Ho3Sm5Fe2Au2 (F-43m)

The starting structure is that of Sm4PdCd (F-43m), with the Sm on one of its sites replaced by Ho, Pd replaced by Fe, and Cd replaced by Au.

Method
VASP relaxed the atoms and the lattice in PBE, with PBE PAW potentials (Fe_pv, Sm_3, Ho_3, Au), a 520 eV cutoff, Gaussian smearing of 0.1 eV and 4×4×4 k-points along the computed cell's own vectors. The spins are collinear and spin–orbit coupling is left out, so no moment has an orbital part. An atom's moment is the part within a sphere round it, so the atoms' moments needn't add up to the cell's. In a test, a search of spin orders like the one below ended with antiparallel spins for three in four known antiferromagnets, and with parallel ones for seven in eight ferromagnets.

Computing times, on virtual CPUs of a shared Intel Xeon server
Method | k-points | Work | Runs | Total CPU time
PBE (VASP) | 4×4×4 | 1 cell of 24 atoms, relaxed | 5 | 10 h
A total includes any relaxation, mostly from another method's geometry, and further runs for band edges, spin states, other properties or references, whose cells and meshes can differ.

The 4f electrons of Sm are frozen in the core, as in Sm³⁺, so no computed moment includes theirs. By Hund's rules the free ion has 0.71 μB, from spin and orbit together, and a crystal's field can lower that. The 4f electrons of Ho are frozen in the core, as in Ho³⁺, so no computed moment includes theirs. By Hund's rules the free ion has 10 μB, from spin and orbit together, and a crystal's field can lower that. The PBE formation energy is against the pure elements, each relaxed by the same method, and has no fitted corrections. In a test on known compounds, such values lay typically 0.05 eV per atom from measured enthalpies, and over 0.18 in one case of ten. It doesn't show whether the crystal is stable against other compounds.

Structure
The crystal is cubic (F-43m). Its 24-atom cell in fractional coordinates:
a, b, c = 9.445, 9.445, 9.445 Å; α, β, γ = 60°, 60°, 60°
Fe 0.5927 0.1358 0.1358
Fe 0.1358 0.5927 0.1358
Fe 0.1358 0.1358 0.5927
Fe 0.1358 0.1358 0.1358
Sm 0.954 0.3487 0.3487
Sm 0.3487 0.954 0.3487
Sm 0.3487 0.3487 0.954
Sm 0.3487 0.3487 0.3487
Sm 0.8079 0.1921 0.1921
Sm 0.1921 0.8079 0.8079
Sm 0.8079 0.1921 0.8079
Sm 0.1921 0.8079 0.1921
Sm 0.8079 0.8079 0.1921
Sm 0.1921 0.1921 0.8079
Ho 0.9365 0.5635 0.5635
Ho 0.5635 0.9365 0.9365
Ho 0.9365 0.5635 0.9365
Ho 0.5635 0.9365 0.5635
Ho 0.9365 0.9365 0.5635
Ho 0.5635 0.5635 0.9365
Au 0.2364 0.5879 0.5879
Au 0.5879 0.2364 0.5879
Au 0.5879 0.5879 0.2364
Au 0.5879 0.5879 0.5879

Spin moments in μB, without the 4f electrons of Sm and Ho, in the same order of atoms:
PBE: 0.00 0.00 0.00 0.00 0.00 0.00 0.00 0.00 0.00 0.00 0.00 0.00 0.00 0.00 0.00 0.00 0.00 0.00 0.00 0.00 0.00 0.00 0.00 0.00

Results
Net spin moment of the 24-atom cell, without the 4f electrons of Sm and Ho: PBE gives 0.01 μB
Formation energy: PBE gives −0.252 eV/atom
Volume: PBE gives 24.83 Å³ per atom

In PBE the state given has no atom with a moment of 0.1 μB or more, and no gap or one of under 0.1 eV. Its spins started with sizes of 3 μB on Fe. The crystal was first relaxed from a start with parallel spins, and two other patterns of signs were then tried at that geometry. The first state is the one given. The nearest other had no atom with a moment of 0.1 μB or more, with a net moment of 0.13 μB for this cell, and lay within 1 meV per atom of Fe of it, above or below. So small a difference leaves the true order open. The relaxation kept the symmetry of the atoms and their starting spins. Any distortions of under 0.02 Å were then averaged out.